Relaxed structures: PtNiAl2

The amount of Ga in PtNiAl2 was varied, by putting it in place of one Ni atom in cells of 32 and 16 atoms. In each cell the atoms and the lattice relaxed.

PtNiAl2 (Pmn21), relaxed in PBEsol (VASP):
{"group": "Pmn2_1", "cell": {"a": 4.122, "b": 5.132, "c": 5.145}, "sites": [["Al", "2a", 0, 0.4003, 0.1303], ["Al", "2a", 0, 0.8998, 0.3627], ["Ni", "2a", 0, 0.3023, 0.6629], ["Pt", "2a", 0, 0.8003, 0.8441]]}

PtNiAl2 (Pmn21), relaxed in r2SCAN (GPAW):
{"group": "Pmn2_1", "cell": {"a": 4.132, "b": 5.139, "c": 5.171}, "sites": [["Al", "2a", 0, 0.3995, 0.1291], ["Al", "2a", 0, 0.8975, 0.3637], ["Ni", "2a", 0, 0.3033, 0.6634], ["Pt", "2a", 0, 0.8015, 0.8438]]}

Ga substituting for Ni in PtNiAl2 (Pmn21), 12.5% Ga, relaxed in PBEsol (VASP):
32
Lattice="8.2709 0 0 -4.1354 -5.2144 -5.2015 4.1354 5.1548 -5.1418" pbc="T T T"
Al 0 -0.652 -8.557
Al 4.135 -0.473 -8.498
Pt 2.035 1.034 -8.531
Pt 6.236 1.034 -8.531
Al 2.045 -2.146 -7.091
Al 6.225 -2.146 -7.091
Al 6.099 3.139 -7.111
Al 10.442 3.139 -7.111
Ni 4.135 1.503 -6.889
Ga 8.271 1.5 -6.932
Pt 4.135 -1.172 -6.048
Pt 0 -1.027 -6.014
Pt 8.271 3.946 -6.001
Pt 4.135 4.136 -5.971
Al 2.2 0.42 -5.826
Al 6.071 0.42 -5.826
Al 4.135 -3.18 -4.614
Al 0 -3.072 -4.497
Al 4.135 2.072 -4.502
Ni 2.065 -1.569 -4.35
Ni 6.206 -1.569 -4.35
Ni 6.21 3.63 -4.292
Ni 10.332 3.63 -4.292
Al 8.271 2.191 -4.194
Al 0 -0.481 -3.366
Pt 2.097 1.032 -3.387
Pt 6.174 1.032 -3.387
Al 4.135 -0.549 -3.34
Ni 4.135 1.509 -1.697
Ni 8.271 1.481 -1.739
Al 2.123 0.487 -0.671
Al 6.147 0.487 -0.671

Ga substituting for Ni in PtNiAl2 (Pmn21), 25% Ga, relaxed in PBEsol (VASP):
16
Lattice="-4.1375 -0.0283 -5.1894 4.1375 -0.0283 -5.1894 4.1375 -5.255 -0.0282" pbc="T T T"
Al 0 -0.553 -8.696
Pt 2.12 -4.202 -8.6
Al 1.904 -2.1 -7.136
Ga 4.138 -3.746 -7.007
Pt 4.138 -1.397 -6.058
Pt 0 -0.894 -5.998
Al 1.84 -4.863 -5.857
Al 6.435 -4.863 -5.857
Al 0 -3.066 -4.666
Al 4.138 -3.123 -4.266
Ni -2.051 -1.566 -4.334
Ni 2.051 -1.566 -4.334
Pt 2.018 -4.174 -3.411
Al 0 -0.536 -3.289
Al 2.234 -2.072 -1.946
Ni 4.138 -3.773 -1.803

Ga substituting for Ni in PtNiAl2 (Pmn21), 25% Ga, relaxed in r2SCAN (GPAW):
16
Lattice="-4.1403 -0.0356 -5.2207 4.1403 -0.0356 -5.2207 4.1403 -5.2843 -0.0356" pbc="T T T"
Al 0 -0.559 -8.761
Pt 2.126 -4.233 -8.668
Al 1.899 -2.122 -7.195
Ga 4.14 -3.785 -7.043
Pt 4.14 -1.443 -6.101
Pt 0 -0.902 -6.049
Al 1.823 -4.913 -5.891
Al 6.458 -4.913 -5.891
Al 0 -3.085 -4.716
Ni -2.048 -1.573 -4.353
Ni 2.048 -1.573 -4.353
Al 4.14 -3.11 -4.248
Pt 2.014 -4.197 -3.447
Al 0 -0.543 -3.307
Al 2.241 -2.086 -1.975
Ni 4.14 -3.807 -1.817
